Relaxed structures: Rb2PtCl6

Biaxial strain was applied to Rb2PtCl6 in the (001) plane. Positive strain is tensile. The atoms and the rest of the lattice relaxed, so that the only stress is the imposed one.

Rb2PtCl6 (Fm-3m), relaxed in r2SCAN (our DFT code):
{"group": "Fm-3m", "cell": {"a": 9.987}, "sites": [["Cl", "24e", 0, 0, 0.2338], ["Pt", "4a", 0, 0, 0], ["Rb", "8c", 0.25, 0.25, 0.25]]}

Rb2PtCl6 (Fm-3m), relaxed in r2SCAN+D3(BJ)-ATM (our DFT code):
{"group": "Fm-3m", "cell": {"a": 9.883}, "sites": [["Cl", "24e", 0, 0, 0.2361], ["Pt", "4a", 0, 0, 0], ["Rb", "8c", 0.25, 0.25, 0.25]]}

Rb2PtCl6 (Fm-3m), relaxed in vdW-DF2 (SIESTA):
{"group": "Fm-3m", "cell": {"a": 10.142}, "sites": [["Cl", "24e", 0, 0, 0.24], ["Pt", "4a", 0, 0, 0], ["Rb", "8c", 0.25, 0.25, 0.25]]}

Rb2PtCl6 (Fm-3m), -0.5% biaxial strain in the (001) plane, relaxed in r2SCAN (our DFT code):
{"group": "I4/mmm", "cell": {"a": 7.026, "c": 10.031}, "sites": [["Cl", "4e", 0, 0, 0.2328], ["Cl", "8h", 0.2349, 0.2349, 0], ["Pt", "2a", 0, 0, 0], ["Rb", "4d", 0, 0.5, 0.25]]}

Rb2PtCl6 (Fm-3m), -0.5% biaxial strain in the (001) plane, relaxed in PBEsol (our DFT code):
{"group": "I4/mmm", "cell": {"a": 6.964, "c": 9.941}, "sites": [["Cl", "4e", 0, 0, 0.2335], ["Cl", "8h", 0.2356, 0.2356, 0], ["Pt", "2a", 0, 0, 0], ["Rb", "4d", 0, 0.5, 0.25]]}

Rb2PtCl6 (Fm-3m), -0.5% biaxial strain in the (001) plane, relaxed in vdW-DF2 (SIESTA):
{"group": "I4/mmm", "cell": {"a": 7.136, "c": 10.197}, "sites": [["Cl", "4e", 0, 0, 0.2387], ["Cl", "8h", 0.2411, 0.2411, 0], ["Pt", "2a", 0, 0, 0], ["Rb", "4d", 0, 0.5, 0.25]]}

Rb2PtCl6 (Fm-3m), +0.5% biaxial strain in the (001) plane, relaxed in r2SCAN (our DFT code):
{"group": "I4/mmm", "cell": {"a": 7.097, "c": 9.943}, "sites": [["Cl", "4e", 0, 0, 0.2349], ["Cl", "8h", 0.2327, 0.2327, 0], ["Pt", "2a", 0, 0, 0], ["Rb", "4d", 0, 0.5, 0.25]]}

Rb2PtCl6 (Fm-3m), +0.5% biaxial strain in the (001) plane, relaxed in PBEsol (our DFT code):
{"group": "I4/mmm", "cell": {"a": 7.034, "c": 9.857}, "sites": [["Cl", "4e", 0, 0, 0.2355], ["Cl", "8h", 0.2334, 0.2334, 0], ["Pt", "2a", 0, 0, 0], ["Rb", "4d", 0, 0.5, 0.25]]}

Rb2PtCl6 (Fm-3m), +0.5% biaxial strain in the (001) plane, relaxed in vdW-DF2 (SIESTA):
{"group": "I4/mmm", "cell": {"a": 7.207, "c": 10.09}, "sites": [["Cl", "4e", 0, 0, 0.2412], ["Cl", "8h", 0.2389, 0.2389, 0], ["Pt", "2a", 0, 0, 0], ["Rb", "4d", 0, 0.5, 0.25]]}

Rb2PtCl6 (Fm-3m), +1% biaxial strain in the (001) plane, relaxed in r2SCAN (our DFT code):
{"group": "I4/mmm", "cell": {"a": 7.132, "c": 9.899}, "sites": [["Cl", "4e", 0, 0, 0.2359], ["Cl", "8h", 0.2316, 0.2316, 0], ["Pt", "2a", 0, 0, 0], ["Rb", "4d", 0, 0.5, 0.25]]}

Rb2PtCl6 (Fm-3m), +1% biaxial strain in the (001) plane, relaxed in PBEsol (our DFT code):
{"group": "I4/mmm", "cell": {"a": 7.069, "c": 9.812}, "sites": [["Cl", "4e", 0, 0, 0.2366], ["Cl", "8h", 0.2322, 0.2322, 0], ["Pt", "2a", 0, 0, 0], ["Rb", "4d", 0, 0.5, 0.25]]}

Rb2PtCl6 (Fm-3m), +1% biaxial strain in the (001) plane, relaxed in r2SCAN+D3(BJ)-ATM (our DFT code):
{"group": "I4/mmm", "cell": {"a": 7.058, "c": 9.79}, "sites": [["Cl", "4e", 0, 0, 0.2384], ["Cl", "8h", 0.2339, 0.2339, 0], ["Pt", "2a", 0, 0, 0], ["Rb", "4d", 0, 0.5, 0.25]]}

Rb2PtCl6 (Fm-3m), +1% biaxial strain in the (001) plane, relaxed in vdW-DF2 (SIESTA):
{"group": "I4/mmm", "cell": {"a": 7.243, "c": 10.035}, "sites": [["Cl", "4e", 0, 0, 0.2426], ["Cl", "8h", 0.2378, 0.2378, 0], ["Pt", "2a", 0, 0, 0], ["Rb", "4d", 0, 0.5, 0.25]]}

Rb2PtCl6 (Fm-3m), +1% biaxial strain in the (001) plane, other dimensions held, relaxed in r2SCAN (our DFT code):
{"group": "I4/mmm", "cell": {"a": 7.132, "c": 9.987}, "sites": [["Cl", "4e", 0, 0, 0.2339], ["Cl", "8h", 0.2317, 0.2317, 0], ["Pt", "2a", 0, 0, 0], ["Rb", "4d", 0, 0.5, 0.25]]}

Rb2PtCl6 (Fm-3m), +1% biaxial strain in the (001) plane, other dimensions held, relaxed in PBEsol (our DFT code):
{"group": "I4/mmm", "cell": {"a": 7.069, "c": 9.898}, "sites": [["Cl", "4e", 0, 0, 0.2346], ["Cl", "8h", 0.2323, 0.2323, 0], ["Pt", "2a", 0, 0, 0], ["Rb", "4d", 0, 0.5, 0.25]]}

Rb2PtCl6 (Fm-3m), +1% biaxial strain in the (001) plane, other dimensions held, relaxed in vdW-DF2 (SIESTA):
{"group": "I4/mmm", "cell": {"a": 7.243, "c": 10.142}, "sites": [["Cl", "4e", 0, 0, 0.2402], ["Cl", "8h", 0.2379, 0.2379, 0], ["Pt", "2a", 0, 0, 0], ["Rb", "4d", 0, 0.5, 0.25]]}
